Relaxed structures: Ta2O5

In Ta2O5, a fraction x of the Ta atoms was replaced by Nb. Every composition used one cell of 7 atoms with 2 of these sites, and the atoms and the lattice relaxed.

Ta2O5 (C2/m), relaxed in MS2 (VASP):
{"group": "C2/m", "cell": {"a": 8.491, "b": 6.744, "c": 5.692, "beta": 130.47}, "sites": [["O", "2b", 0, 0.5, 0], ["O", "4f", 0.25, 0.25, 0.5], ["O", "4i", 0.0897, 0, 0.7836], ["Ta", "4i", 0.22, 0, 0.6207]]}

Ta2O5 (C2/m), relaxed in OFR2 (VASP) (doubtful: it relaxed to a cell whose proportions differ from the given one's by over 8%):
{"group": "C2/m", "cell": {"a": 8.371, "b": 6.827, "c": 5.461, "beta": 129.29}, "sites": [["O", "2b", 0, 0.5, 0], ["O", "4f", 0.25, 0.25, 0.5], ["O", "4i", 0.088, 0, 0.7934], ["Ta", "4i", 0.2192, 0, 0.6192]]}

TaNbO5 (Cm), relaxed in HSE06 (VASP):
{"group": "Cm", "cell": {"a": 8.533, "b": 6.673, "c": 5.8, "beta": 130.9}, "sites": [["Nb", "2a", 0.227, 0.5, 0.3755], ["O", "2a", 0.039, 0, 0.7778], ["O", "2a", 0.3587, 0.5, 0.2246], ["O", "2a", 0.4499, 0, 0.9998], ["O", "4b", 0.1983, 0.2512, 0.4999], ["Ta", "2a", 0.1696, 0, 0.6227]]}

TaNbO5 (Cm), relaxed in PBEsol (VASP):
{"group": "Cm", "cell": {"a": 8.485, "b": 6.73, "c": 5.706, "beta": 130.43}, "sites": [["Nb", "2a", 0.2279, 0.5, 0.377], ["O", "2a", 0.0384, 0, 0.7834], ["O", "2a", 0.3603, 0.5, 0.2193], ["O", "2a", 0.4499, 0, 0.9988], ["O", "4b", 0.1982, 0.2515, 0.5006], ["Ta", "2a", 0.1679, 0, 0.6202]]}

TaNbO5 (Cm), relaxed in MS2 (VASP):
{"group": "Cm", "cell": {"a": 8.47, "b": 6.788, "c": 5.642, "beta": 129.69}, "sites": [["Nb", "2a", 0.2266, 0.5, 0.3754], ["O", "2a", 0.0398, 0, 0.7877], ["O", "2a", 0.3628, 0.5, 0.2166], ["O", "2a", 0.4481, 0, 0.9947], ["O", "4b", 0.1974, 0.2505, 0.5017], ["Ta", "2a", 0.1687, 0, 0.6221]]}

TaNbO5 (Cm), relaxed in OFR2 (VASP) (doubtful: it relaxed to a cell whose proportions differ from the given one's by over 8%):
{"group": "Cm", "cell": {"a": 8.352, "b": 6.803, "c": 5.459, "beta": 128.97}, "sites": [["Nb", "2a", 0.1708, 0, 0.6251], ["O", "2a", 0.0345, 0, 0.7898], ["O", "2a", 0.3594, 0.5, 0.2053], ["O", "2a", 0.4468, 0, 0.004], ["O", "4b", 0.1996, 0.2473, 0.4978], ["Ta", "2a", 0.23, 0.5, 0.3802]]}

Nb2O5 (C2/m), relaxed in OFR2 (VASP) (doubtful: it relaxed to a cell whose proportions differ from the given one's by over 8%):
{"group": "C2/m", "cell": {"a": 8.276, "b": 6.804, "c": 5.376, "beta": 128.01}, "sites": [["Nb", "4i", 0.2221, 0, 0.6264], ["O", "2b", 0, 0.5, 0], ["O", "4f", 0.25, 0.25, 0.5], ["O", "4i", 0.086, 0, 0.7934]]}

Nb2O5 (C2/m), relaxed in vdW-DF-cx (SIESTA) (doubtful: it relaxed to a cell whose proportions differ from the given one's by over 8%):
{"group": "C2/m", "cell": {"a": 8.2, "b": 6.918, "c": 5.228, "beta": 127.08}, "sites": [["Nb", "4i", 0.2212, 0, 0.6234], ["O", "2b", 0, 0.5, 0], ["O", "4f", 0.25, 0.25, 0.5], ["O", "4i", 0.0853, 0, 0.8008]]}
